Computed properties of Zr2NiSi2 (C2/m)

The starting structure is a calculated one from the Alexandria database (agm002186363).

Our DFT code relaxed the cell in r2SCAN, with our DFT code's soft PAW datasets, plane waves to 500 eV, Gaussian smearing of 0.1 eV. That geometry also served for the hybrid HSE06 (our DFT code). A copy was also relaxed with PBEsol (our DFT code) and the machine-learned potential PET-OMat-S.

Computing times, on virtual CPUs of a shared AMD EPYC server
Method | k-points | One run
r2SCAN (our DFT code) | 10×10×4 | 1.8 min on 1 CPU
r2SCAN (GPAW) | 10×10×4 | not given
PBEsol (our DFT code) | 10×10×4 | 1.7 min on 1 CPU
r2SCAN (our DFT code, second run) | 10×10×4 | 86 s on 1 CPU
HSE06 (our DFT code) | 10×10×4 | 80 s on 8 CPUs
PET-OMat-S | n/a | under 1 s on 1 CPU
PBEsol+DMFT (w2dynamics) | 10×10×10 | not given
One run is the wall time to compute the 10-atom cell from scratch, at fixed geometry with those k-points, plus any analysis of its bands, orbitals and charges, which differs between methods. DMFT's k-points and times are for primitive cells, which can have fewer atoms, and one run covers its bands and all the iterations of its loop.

The properties listed below are for a state with no moment on Ni. HSE06 tends to make a metal's bands too wide and its moments too large, so a GGA is often nearer to measurement. The density of states is a broadened average over interpolated bands, and can be 20% or more from the value at the Fermi level itself.

data_Zr2NiSi2
_symmetry_space_group_name_H-M 'C2/m'
_symmetry_Int_Tables_number 12
_cell_length_a 9.817
_cell_length_b 3.884
_cell_length_c 9.503
_cell_angle_alpha 90
_cell_angle_beta 117.98
_cell_angle_gamma 90
loop_
_atom_site_label
_atom_site_fract_x
_atom_site_fract_y
_atom_site_fract_z
Si1 0.6453 0 0.0648
Si2 0.517 0 0.3815
Ni1 0.2805 0 0.144
Zr1 0.0017 0 0.1753
Zr2 0.1897 0 0.6033

Property | r2SCAN | HSE06 | PBEsol | PET-OMat-S
Formation energy (eV/atom) | −0.967 | n/a | −1.006 | −0.932
Volume per atom (Å³) | 16.00 | n/a | 15.70 | 16.13
Bulk modulus (GPa) | n/a | n/a | 167 | 153
Density of states at E_F (states/eV per atom) | 0.56 | 0.44 | 0.59 | n/a
Shear modulus (GPa) | n/a | n/a | 89 | 89
Debye temperature from elasticity (K) | n/a | n/a | 497 | 499
Highest phonon at Γ (cm⁻¹) | n/a | n/a | 421 | 415

It has no band gap in r2SCAN. It has none in HSE06 either. Dynamical mean-field theory (PBEsol+DMFT in w2dynamics; U = 8.5 eV and J = 0.93 eV on Ni d) describes the paramagnet at 600 K. Such results depend on U and J. The paramagnet is a Fermi liquid. It has a mass enhancement of 1.1 and no large unscreened d moment.

At 0 K, PBEsol finds no imaginary vibration at the zone centre.